Trigonal Hg2Mg4Se3Te3 from first principles

Hg2Mg4Se3Te3 was built from Hg2Zn4Se3Te3 (P3m1; itself made from ZnTe by substitution) by replacing Zn by Mg.

The geometry is from PBEsol (VASP, 450 eV cutoff) under symmetry constraints. Single-point runs followed with the hybrid HSE06 (our DFT code). Values from the machine-learned potential PET-MAD-S 1.6 follow a separate relaxation.

Computing times, on virtual CPUs of a shared Intel Xeon (Granite Rapids) server
Method | k-points | One run
PBEsol (VASP) | 8×8×1 | not given
r2SCAN+D3(BJ) (our DFT code) | 8×8×1 | 75 s on 1 CPU
HSE06 (our DFT code) | 4×4×1 | 1.7 min on 6 CPUs
PET-MAD-S 1.6 | n/a | under 1 s on 1 CPU
One run is the wall time to compute the 12-atom cell from scratch, at fixed geometry with those k-points, plus any analysis of its bands, orbitals and charges, which differs between methods.

Spin-orbit coupling is left out of the properties listed below, though the crystal holds Hg and Te.

The crystal is trigonal, P3m1 (No. 156), with a = 4.430 Å, c = 21.369 Å. Its sites are Mg 1b (1/3, 2/3, 0.9805), 1b (1/3, 2/3, 0.3414), 1b (1/3, 2/3, 0.6797), 1a (0, 0, 0.8309); Se 1b (1/3, 2/3, 0.4623), 1b (1/3, 2/3, 0.8001), 1a (0, 0, 0.9512); Te 1b (1/3, 2/3, 0.1123), 1a (0, 0, 0.2944), 1a (0, 0, 0.6330); Hg 1a (0, 0, 0.1636), 1a (0, 0, 0.5006).

Property | Method and value
Band gap (eV) | PBEsol gives 0.00, HSE06 gives 0.31
Formation energy (eV/atom) | PBEsol gives −0.723, PET-MAD-S 1.6 gives −0.919
Volume per atom (Å³) | PBEsol gives 30.26, PET-MAD-S 1.6 gives 30.74
Bulk modulus (GPa) | PBEsol gives 42, PET-MAD-S 1.6 gives 42
Shear modulus (GPa) | PET-MAD-S 1.6 gives 14
Debye temperature from elasticity (K) | PET-MAD-S 1.6 gives 178

It has no band gap in PBEsol. Local-orbital PBE in the program CP2K has no result, as it failed a test of convergence.

At 0 K, PBEsol finds no imaginary vibration at the zone centre.